Hf2As3S (P4mm)

Hf2As3S was derived from Zr2As3S (P4mm) by replacing Zr by Hf.

Method
Our DFT code relaxed the cell in r2SCAN, with our DFT code's soft PAW datasets, plane waves to 500 eV, Gaussian smearing of 0.1 eV. A copy was also relaxed with PBEsol (our DFT code).

Computing times, on virtual CPUs of a shared AMD EPYC server
Method | k-points | One run
r2SCAN (our DFT code) | 9×9×5 | 64 s on 1 CPU
PBEsol (our DFT code) | 9×9×5 | 41 s on 1 CPU
mTASK (VASP) | 9×9×5 | not given
revTPSS (VASP) | 9×9×5 | not given
HSE06 (our DFT code) | 7×7×4 | 1.7 min on 4 CPUs
One run is the wall time to compute the 6-atom cell from scratch, at fixed geometry with those k-points, plus any analysis of its bands, orbitals and charges, which differs between methods.

The formation energy's elemental references include the S8 molecule. The plasma energy is the unscreened one, from the bands' slopes on the Fermi surface, which was sampled on a fine grid of its own, and not on the k-mesh. It is not the plasmon's energy, which is shifted by transitions between bands. Among metals that have been measured, Drude fits to optical data mostly come within 10% of such values for simple and noble metals. They are up to about 40% lower for transition metals and their compounds, and lower still for strongly correlated ones. The mean over directions is a root mean square, and can be far from the value in any one direction: here the values in the basal plane and along c differ by a factor of up to 5.6. In so anisotropic a metal, the value for the direction that conducts least is rough, and can be off twofold or more. Spin-orbit coupling can matter with Hf: in tests on metals with 5d elements, it lowered the plasma energy by 5% typically and 17% at most. The resistivity is only the part that phonons cause in a perfect, ordered crystal, by the Boltzmann equation with harmonic phonons and no thermal expansion. In tests, half of 74 compounds measured 1.1 to 2 times r2SCAN's value, or 1.2 to 2.1 times PBEsol's, in part from their defects. A quarter measured more, carbides often several times as much, and a few about a third less than was computed. Spin-orbit coupling is left out, and can matter with Hf: in tests with Ta, W, Re, Ir and Pt, leaving it out put the resistivity 4 to 36% low. The mean over directions is the inverse of the mean conductivity, and is near a polycrystal's value.

Structure
The crystal is tetragonal (P4mm). Its primitive cell in fractional coordinates:
a, b, c = 3.751, 3.751, 7.888 Å; α, β, γ = 90°, 90°, 90°
S 0.5 0.5 0.1039
As 0 0 0.3489
As 0.5 0 0.731
As 0 0.5 0.731
Hf 0 0 0.0002
Hf 0.5 0.5 0.4566

Stability
At 0 K, r2SCAN finds no imaginary vibration in a supercell of 192 atoms.

Properties
Property | Method and value
Formation energy (eV/atom) | r2SCAN gives −1.016, PBEsol gives −0.959
Volume per atom (Å³) | r2SCAN gives 18.50, PBEsol gives 18.00
Resistivity from phonons at 300 K (mean over directions), in μΩ cm | r2SCAN gives 19.2, PBEsol gives 19.1
Drude plasma energy (mean over directions), in eV | r2SCAN gives 5.22, PBEsol gives 5.07

It has no band gap in r2SCAN, and the states at the Fermi level are mainly Hf d and As p. It has none in HSE06 either.